CuCo3PtNi3 (P-4m2)

CuCo3PtNi3 was built from MnCo3PtNi3 (P-4m2; itself made from MnNi3 by substitution) by replacing Mn by Cu.

How was it computed?
The geometry is from PBEsol (GPAW, 650 eV cutoff) under symmetry constraints. Single-point runs followed with TPSS (VASP). Values from the machine-learned potential MACE-MPA-0 follow a separate relaxation.

Computing times, on virtual CPUs of a shared Intel Xeon server
Method | k-points | One run
PBEsol (GPAW) | 10×10×5 | 4.5 min on 8 CPUs
TPSS (VASP) | 10×10×5 | not given
MACE-MPA-0 | n/a | under 1 s on 1 CPU
One run is the wall time to compute the 8-atom cell from scratch, at fixed geometry with those k-points, plus any analysis of its bands, orbitals and charges, which differs between methods.

The density of states is a broadened average over interpolated bands, and can be 20% or more from the value at the Fermi level itself. The spins were started parallel, and another order may lie lower.

Where are the atoms?
The crystal is tetragonal (P-4m2). Its primitive cell in fractional coordinates:
a, b, c = 3.566, 3.566, 7.051 Å; α, β, γ = 90°, 90°, 90°
Cu 0 0 0.5
Co 0.5 0 0.2581
Co 0.5 0.5 0.5
Co 0 0.5 0.7419
Ni 0.5 0.5 0
Ni 0 0.5 0.2588
Ni 0.5 0 0.7412
Pt 0 0 0

What does the calculation predict?
Formation energy (eV/atom): PBEsol gives 0.019, MACE-MPA-0 gives 0.005
Spin moment per atom (μB): PBEsol gives 0.90, TPSS gives 0.91
Volume per atom (Å³): PBEsol gives 11.21, MACE-MPA-0 gives 11.75
Bulk modulus (GPa): MACE-MPA-0 gives 202
Density of states at E_F (states/eV per atom): PBEsol gives 1.15, TPSS gives 1.05

It has no band gap in PBEsol, and the states at the Fermi level are mainly Co d and Ni d.

What is known of its stability?
At 0 K, MACE-MPA-0 finds no imaginary vibration in a supercell of 32 atoms.